Relaxed structures: IrCo4Pt

Films of IrCo4Pt with (10-10) faces were cut to different thicknesses. Each has the bulk's composition, and bare surfaces. The in-plane lattice was held at the bulk's, and all atoms relaxed.

IrCo4Pt (P-3m1), spin-polarized, relaxed in r2SCAN:
{"group": "P-3m1", "cell": {"a": 2.628, "c": 12.482}, "sites": [["Co", "2d", "1/3", "2/3", 0.1762], ["Co", "2d", "1/3", "2/3", 0.6717], ["Ir", "1b", 0, 0, 0.5], ["Pt", "1a", 0, 0, 0]]}

The (10-10) surface of IrCo4Pt (P-3m1), 4.5 Å film, spin-polarized, relaxed in PBEsol:
12
Lattice="2.6054 0 0 0 12.3804 0 0 0 16.7606" pbc="T T F"
Co 0 2.122 6.783
Co 0 8.296 6.805
Pt 1.303 12.363 7.173
Ir 1.303 6.215 7.256
Co 0 4.097 7.931
Co 0 10.264 7.991
Co 1.303 2.116 8.769
Co 1.303 8.284 8.829
Ir 0 6.166 9.505
Pt 0 0.017 9.587
Co 1.303 4.085 9.956
Co 1.303 10.258 9.977

The (10-10) surface of IrCo4Pt (P-3m1), 4.5 Å film, spin-polarized, relaxed in r2SCAN:
12
Lattice="2.6277 0 0 0 12.4826 0 0 0 16.7606" pbc="T T F"
Co 0 2.091 6.724
Co 0 8.361 6.755
Pt 1.314 12.447 7.16
Ir 1.314 6.279 7.265
Co 0 4.116 7.945
Co 0 10.334 8.017
Co 1.314 2.149 8.743
Co 1.314 8.366 8.815
Ir 0 6.204 9.496
Pt 0 0.035 9.6
Co 1.314 4.122 10.005
Co 1.314 10.392 10.037

The (10-10) surface of IrCo4Pt (P-3m1), 6.8 Å film, spin-polarized, relaxed in PBEsol:
18
Lattice="2.6054 0 0 0 12.3804 0 0 0 19.0169" pbc="T T F"
Co 0 2.126 6.812
Co 0 8.274 6.802
Pt 1.303 12.344 7.147
Ir 1.303 6.176 7.266
Co 0 4.085 7.995
Co 0 10.237 8.007
Co 1.303 2.158 8.811
Co 1.303 8.329 8.813
Pt 0 0 9.508
Ir 0 6.19 9.508
Co 1.303 4.052 10.204
Co 1.303 10.222 10.206
Co 0 2.143 11.01
Co 0 8.296 11.022
Ir 1.303 6.204 11.751
Pt 1.303 0.036 11.87
Co 0 4.106 12.215
Co 0 10.254 12.205

The (10-10) surface of IrCo4Pt (P-3m1), 6.8 Å film, spin-polarized, relaxed in r2SCAN:
18
Lattice="2.6277 0 0 0 12.4826 0 0 0 19.0169" pbc="T T F"
Co 0 8.298 6.749
Co 0 2.066 6.84
Pt 1.314 12.381 7.109
Ir 1.314 6.207 7.248
Co 0 4.104 8.02
Co 0 10.304 7.982
Co 1.314 8.376 8.791
Co 1.314 2.175 8.857
Pt 0 0 9.508
Ir 0 6.241 9.508
Co 1.314 4.106 10.226
Co 1.314 10.308 10.16
Co 0 2.178 11.035
Co 0 8.379 10.996
Ir 1.314 6.275 11.769
Pt 1.314 0.102 11.908
Co 0 10.417 12.177
Co 0 4.185 12.268

The (10-10) surface of IrCo4Pt (P-3m1), 9.0 Å film, spin-polarized, relaxed in PBEsol:
24
Lattice="2.6054 0 0 0 12.3804 0 0 0 21.2733" pbc="T T F"
Co 0 2.115 6.83
Co 0 8.264 6.799
Pt 1.303 12.328 7.135
Ir 1.303 6.174 7.244
Co 0 4.08 8.051
Co 0 10.223 8.056
Co 1.303 2.157 8.819
Co 1.303 8.308 8.805
Ir 0 6.188 9.515
Pt 0 12.373 9.487
Co 1.303 4.053 10.228
Co 1.303 10.21 10.22
Co 0 8.327 11.045
Co 0 2.17 11.053
Pt 1.303 0.007 11.786
Ir 1.303 6.193 11.758
Co 0 4.073 12.468
Co 0 10.224 12.454
Co 1.303 2.158 13.217
Co 1.303 8.3 13.223
Ir 0 6.206 14.029
Pt 0 0.053 14.138
Co 1.303 10.265 14.443
Co 1.303 4.116 14.474

The (10-10) surface of IrCo4Pt (P-3m1), 9.0 Å film, spin-polarized, relaxed in r2SCAN:
24
Lattice="2.6277 0 0 0 12.4826 0 0 0 21.2733" pbc="T T F"
Co 0 8.306 6.741
Co 0 2.094 6.811
Pt 1.314 12.406 7.105
Ir 1.314 6.209 7.226
Co 0 10.3 8.035
Co 0 4.106 8.059
Co 1.314 2.167 8.814
Co 1.314 8.363 8.768
Ir 0 6.241 9.5
Pt 0 12.473 9.477
Co 1.314 4.09 10.232
Co 1.314 10.294 10.197
Co 0 8.393 11.041
Co 0 2.188 11.076
Pt 1.314 0.01 11.796
Ir 1.314 6.242 11.773
Co 0 4.119 12.505
Co 0 10.315 12.46
Co 1.314 2.182 13.238
Co 1.314 8.377 13.214
Ir 0 6.273 14.047
Pt 0 0.076 14.168
Co 1.314 4.176 14.533
Co 1.314 10.388 14.462
